Relaxed structures: LiNbO2

In LiNbO2, one Nb atom in 8 was replaced by Ag, Cd or Pb. All runs used one cell of 32 atoms, in which the atoms and the lattice relaxed.

Ag substituting for Nb in LiNbO2 (P63/mmc), 1 in 8, spin-polarized, relaxed in r2SCAN:
{"group": "P-6m2", "cell": {"a": 5.871, "c": 10.406}, "sites": [["Ag", "1a", 0, 0, 0], ["Li", "2h", "1/3", "2/3", 0.2524], ["Li", "6n", 0.3312, 0.1656, 0.2494], ["Nb", "1f", "2/3", "1/3", 0.5], ["Nb", "3j", 0.0137, 0.5069, 0], ["Nb", "3k", 0.1667, 0.3333, 0.5], ["O", "2g", 0, 0, 0.3726], ["O", "2i", "2/3", "1/3", 0.1229], ["O", "6n", 0.1817, 0.3634, 0.1292], ["O", "6n", 0.5005, 0.0009, 0.374]]}

Ag substituting for Nb in LiNbO2 (P63/mmc), 1 in 8, spin-polarized, relaxed in PBEsol (doubtful):
{"group": "P-6m2", "cell": {"a": 5.849, "c": 10.349}, "sites": [["Ag", "1a", 0, 0, 0], ["Li", "2h", "1/3", "2/3", 0.2523], ["Li", "6n", 0.3308, 0.1654, 0.2481], ["Nb", "1f", "2/3", "1/3", 0.5], ["Nb", "3j", 0.0125, 0.5062, 0], ["Nb", "3k", 0.1667, 0.3333, 0.5], ["O", "2g", 0, 0, 0.373], ["O", "2i", "2/3", "1/3", 0.1232], ["O", "6n", 0.1813, 0.3625, 0.1293], ["O", "6n", 0.5004, 0.0008, 0.3744]]}

Ag substituting for Nb in LiNbO2 (P63/mmc), 1 in 8, spin-polarized, relaxed in r2SCAN+rVV10:
{"group": "P-6m2", "cell": {"a": 5.856, "c": 10.351}, "sites": [["Ag", "1a", 0, 0, 0], ["Li", "2h", "1/3", "2/3", 0.2528], ["Li", "6n", 0.3309, 0.1654, 0.2492], ["Nb", "1f", "2/3", "1/3", 0.5], ["Nb", "3j", 0.0134, 0.5067, 0], ["Nb", "3k", 0.1666, 0.3333, 0.5], ["O", "2g", 0, 0, 0.3719], ["O", "2i", "2/3", "1/3", 0.1236], ["O", "6n", 0.1815, 0.363, 0.13], ["O", "6n", 0.5005, 0.0009, 0.3733]]}

Cd substituting for Nb in LiNbO2 (P63/mmc), 1 in 8, spin-polarized, relaxed in r2SCAN:
{"group": "P-6m2", "cell": {"a": 5.874, "c": 10.405}, "sites": [["Cd", "1a", 0, 0, 0], ["Li", "2h", "1/3", "2/3", 0.2497], ["Li", "6n", 0.3332, 0.1666, 0.2489], ["Nb", "1f", "2/3", "1/3", 0.5], ["Nb", "3j", 0.008, 0.504, 0], ["Nb", "3k", 0.1667, 0.3333, 0.5], ["O", "2g", 0, 0, 0.3735], ["O", "2i", "2/3", "1/3", 0.125], ["O", "6n", 0.1766, 0.3532, 0.1288], ["O", "6n", 0.5003, 0.0006, 0.3744]]}

Cd substituting for Nb in LiNbO2 (P63/mmc), 1 in 8, spin-polarized, relaxed in PBEsol:
{"group": "P-6m2", "cell": {"a": 5.852, "c": 10.363}, "sites": [["Cd", "1a", 0, 0, 0], ["Li", "2h", "1/3", "2/3", 0.2499], ["Li", "6n", 0.3329, 0.1664, 0.2484], ["Nb", "1f", "2/3", "1/3", 0.5], ["Nb", "3j", 0.0074, 0.5037, 0], ["Nb", "3k", 0.1667, 0.3333, 0.5], ["O", "2g", 0, 0, 0.374], ["O", "2i", "2/3", "1/3", 0.1247], ["O", "6n", 0.177, 0.3541, 0.1292], ["O", "6n", 0.5003, 0.0007, 0.3749]]}

Cd substituting for Nb in LiNbO2 (P63/mmc), 1 in 8, spin-polarized, relaxed in r2SCAN+rVV10:
{"group": "P-6m2", "cell": {"a": 5.86, "c": 10.348}, "sites": [["Cd", "1a", 0, 0, 0], ["Li", "2h", "1/3", "2/3", 0.25], ["Li", "6n", 0.3329, 0.1664, 0.2489], ["Nb", "1f", "2/3", "1/3", 0.5], ["Nb", "3j", 0.0078, 0.5039, 0], ["Nb", "3k", 0.1667, 0.3333, 0.5], ["O", "2g", 0, 0, 0.3728], ["O", "2i", "2/3", "1/3", 0.1257], ["O", "6n", 0.1764, 0.3528, 0.1295], ["O", "6n", 0.5003, 0.0006, 0.3737]]}

Pb substituting for Nb in LiNbO2 (P63/mmc), 1 in 8, spin-polarized, relaxed in r2SCAN:
{"group": "P-6m2", "cell": {"a": 5.92, "c": 10.48}, "sites": [["Li", "2h", "1/3", "2/3", 0.2516], ["Li", "6n", 0.3379, 0.169, 0.2499], ["Nb", "1f", "2/3", "1/3", 0.5], ["Nb", "3j", 0.0102, 0.5051, 0], ["Nb", "3k", 0.1666, 0.3331, 0.5], ["O", "2g", 0, 0, 0.3749], ["O", "2i", "2/3", "1/3", 0.123], ["O", "6n", 0.1861, 0.3722, 0.1338], ["O", "6n", 0.5009, 0.0019, 0.3765], ["Pb", "1a", 0, 0, 0]]}

Pb substituting for Nb in LiNbO2 (P63/mmc), 1 in 8, spin-polarized, relaxed in PBEsol:
{"group": "P-6m2", "cell": {"a": 5.899, "c": 10.437}, "sites": [["Li", "2h", "1/3", "2/3", 0.2523], ["Li", "6n", 0.3372, 0.1686, 0.2474], ["Nb", "1f", "2/3", "1/3", 0.5], ["Nb", "3j", 0.0093, 0.5046, 0], ["Nb", "3k", 0.1665, 0.3331, 0.5], ["O", "2g", 0, 0, 0.3759], ["O", "2i", "2/3", "1/3", 0.1232], ["O", "6n", 0.1867, 0.3734, 0.1345], ["O", "6n", 0.5008, 0.0017, 0.3774], ["Pb", "1a", 0, 0, 0]]}

Pb substituting for Nb in LiNbO2 (P63/mmc), 1 in 8, spin-polarized, relaxed in r2SCAN+rVV10:
{"group": "P-6m2", "cell": {"a": 5.903, "c": 10.418}, "sites": [["Li", "2h", "1/3", "2/3", 0.2528], ["Li", "6n", 0.3375, 0.1687, 0.2503], ["Nb", "1f", "2/3", "1/3", 0.5], ["Nb", "3j", 0.0101, 0.505, 0], ["Nb", "3k", 0.1665, 0.3331, 0.5], ["O", "2g", 0, 0, 0.3739], ["O", "2i", "2/3", "1/3", 0.1236], ["O", "6n", 0.1859, 0.3718, 0.1346], ["O", "6n", 0.5009, 0.0018, 0.3756], ["Pb", "1a", 0, 0, 0]]}
